Relaxed structures: SiSn

In SiSn, every Sn atom was replaced by C or Ge. Each began in the structure of SiSn, and the atoms and the lattice relaxed within its symmetry.

SiSn (Ama2), relaxed in MS2 (VASP):
{"group": "Ama2", "cell": {"a": 4.216, "b": 11.991, "c": 8.519}, "sites": [["Si", "4b", 0.25, 0.057, 0.1746], ["Si", "4b", 0.25, 0.18, 0.9519], ["Sn", "4b", 0.25, 0.0699, 0.6972], ["Sn", "4b", 0.25, 0.1934, 0.4263]]}

SiSn (Ama2), relaxed in LDA (CP2K):
{"group": "Ama2", "cell": {"a": 4.17, "b": 11.826, "c": 8.38}, "sites": [["Si", "4b", 0.25, 0.0573, 0.1754], ["Si", "4b", 0.25, 0.1812, 0.9502], ["Sn", "4b", 0.25, 0.0691, 0.6974], ["Sn", "4b", 0.25, 0.193, 0.427]]}

SiC (Ama2), relaxed in PBEsol (VASP):
{"group": "Ama2", "cell": {"a": 2.874, "b": 9.091, "c": 6.8}, "sites": [["C", "4b", 0.25, 0.0496, 0.6474], ["C", "4b", 0.25, 0.157, 0.473], ["Si", "4b", 0.25, 0.0965, 0.2119], ["Si", "4b", 0.25, 0.2133, 0.9177]]}

SiC (Ama2), relaxed in LDA (CP2K):
{"group": "Ama2", "cell": {"a": 2.899, "b": 8.938, "c": 6.658}, "sites": [["C", "4b", 0.25, 0.053, 0.6522], ["C", "4b", 0.25, 0.162, 0.4688], ["Si", "4b", 0.25, 0.0922, 0.2111], ["Si", "4b", 0.25, 0.2086, 0.918]]}

SiGe (Ama2), relaxed in PBEsol (VASP):
{"group": "Ama2", "cell": {"a": 3.921, "b": 11.086, "c": 7.839}, "sites": [["Ge", "4b", 0.25, 0.0641, 0.6904], ["Ge", "4b", 0.25, 0.1891, 0.4345], ["Si", "4b", 0.25, 0.0611, 0.1847], ["Si", "4b", 0.25, 0.1862, 0.9404]]}

SiGe (Ama2), relaxed in MS2 (VASP):
{"group": "Ama2", "cell": {"a": 3.926, "b": 11.103, "c": 7.852}, "sites": [["Ge", "4b", 0.25, 0.0642, 0.6907], ["Ge", "4b", 0.25, 0.189, 0.4342], ["Si", "4b", 0.25, 0.0608, 0.184], ["Si", "4b", 0.25, 0.186, 0.9411]]}

SiGe (Ama2), relaxed in LDA (CP2K):
{"group": "Ama2", "cell": {"a": 3.879, "b": 10.966, "c": 7.754}, "sites": [["Ge", "4b", 0.25, 0.0638, 0.6901], ["Ge", "4b", 0.25, 0.1889, 0.435], ["Si", "4b", 0.25, 0.0613, 0.1849], ["Si", "4b", 0.25, 0.1863, 0.94]]}

SiGe (Ama2), held on the lattice of SiSn, relaxed in PBEsol (VASP):
{"group": "Ama2", "cell": {"a": 4.216, "b": 11.994, "c": 8.508}, "sites": [["Ge", "4b", 0.25, 0.0639, 0.6919], ["Ge", "4b", 0.25, 0.1896, 0.4352], ["Si", "4b", 0.25, 0.0613, 0.1828], ["Si", "4b", 0.25, 0.1852, 0.9401]]}

SiGe (Ama2), held on the lattice of SiSn, relaxed in LDA (CP2K):
{"group": "Ama2", "cell": {"a": 4.17, "b": 11.826, "c": 8.379}, "sites": [["Ge", "4b", 0.25, 0.0637, 0.6914], ["Ge", "4b", 0.25, 0.1895, 0.4354], ["Si", "4b", 0.25, 0.0614, 0.1833], ["Si", "4b", 0.25, 0.1855, 0.9398]]}
